Relaxed structures: Tl5Te2Br

One point defect at a time was put into Tl5Te2Br: Te-on-Br antisite; Tl-on-Te antisite. The perfect cell has 32 atoms. Its lattice was held, and the atoms relaxed.

A neutral Te-on-Br antisite in Tl5Te2Br (I4/mcm), 32-atom cell, relaxed in r2SCAN:
{"group": "P422", "cell": {"a": 9.126, "c": 13.159}, "sites": [["Br", "1b", 0, 0, 0.5], ["Br", "1c", 0.5, 0.5, 0], ["Br", "1d", 0.5, 0.5, 0.5], ["Te", "1a", 0, 0, 0], ["Te", "8p", 0.1558, 0.3405, 0.7475], ["Tl", "2g", 0, 0, 0.2472], ["Tl", "2h", 0.5, 0.5, 0.2463], ["Tl", "8p", 0.1417, 0.3435, 0.0969], ["Tl", "8p", 0.1458, 0.3511, 0.4023]]}

A neutral Te-on-Br antisite in Tl5Te2Br (I4/mcm), 32-atom cell, relaxed in PBEsol:
{"group": "P422", "cell": {"a": 8.903, "c": 12.812}, "sites": [["Br", "1b", 0, 0, 0.5], ["Br", "1c", 0.5, 0.5, 0], ["Br", "1d", 0.5, 0.5, 0.5], ["Te", "1a", 0, 0, 0], ["Te", "8p", 0.1544, 0.3436, 0.7478], ["Tl", "2g", 0, 0, 0.2489], ["Tl", "2h", 0.5, 0.5, 0.2464], ["Tl", "8p", 0.1426, 0.3448, 0.0943], ["Tl", "8p", 0.1464, 0.3515, 0.4048]]}

A neutral Tl-on-Te antisite in Tl5Te2Br (I4/mcm), 32-atom cell, relaxed in r2SCAN:
{"group": "Amm2", "cell": {"a": 13.159, "b": 12.906, "c": 12.906}, "sites": [["Br", "8f", 0.2505, 0.2482, 0.2508], ["Te", "2a", 0, 0, 0.1576], ["Te", "2a", 0, 0, 0.8442], ["Te", "2b", 0.5, 0, 0.3611], ["Te", "4d", 0, 0.1587, 0.4983], ["Te", "4e", 0.5, 0.1532, 0.9964], ["Tl", "2b", 0.5, 0, 0.6389], ["Tl", "4c", 0.1508, 0, 0.6459], ["Tl", "4c", 0.1523, 0, 0.3541], ["Tl", "4c", 0.3495, 0, 0.1522], ["Tl", "4c", 0.3522, 0, 0.8507], ["Tl", "4d", 0, 0.2489, 0.2476], ["Tl", "4e", 0.5, 0.2485, 0.7488], ["Tl", "8f", 0.1537, 0.1464, 0.996], ["Tl", "8f", 0.3461, 0.1563, 0.5058]]}

A neutral Tl-on-Te antisite in Tl5Te2Br (I4/mcm), 32-atom cell, relaxed in PBEsol:
{"group": "Amm2", "cell": {"a": 12.812, "b": 12.591, "c": 12.591}, "sites": [["Br", "8f", 0.2505, 0.2488, 0.2525], ["Te", "2a", 0, 0, 0.155], ["Te", "2a", 0, 0, 0.8478], ["Te", "2b", 0.5, 0, 0.3572], ["Te", "4d", 0, 0.1557, 0.4989], ["Te", "4e", 0.5, 0.1531, 0.9976], ["Tl", "2b", 0.5, 0, 0.6411], ["Tl", "4c", 0.154, 0, 0.6471], ["Tl", "4c", 0.1553, 0, 0.3535], ["Tl", "4c", 0.3463, 0, 0.149], ["Tl", "4c", 0.3484, 0, 0.8507], ["Tl", "4d", 0, 0.2497, 0.2485], ["Tl", "4e", 0.5, 0.2485, 0.7484], ["Tl", "8f", 0.1564, 0.1463, 0.9971], ["Tl", "8f", 0.3413, 0.1541, 0.5033]]}
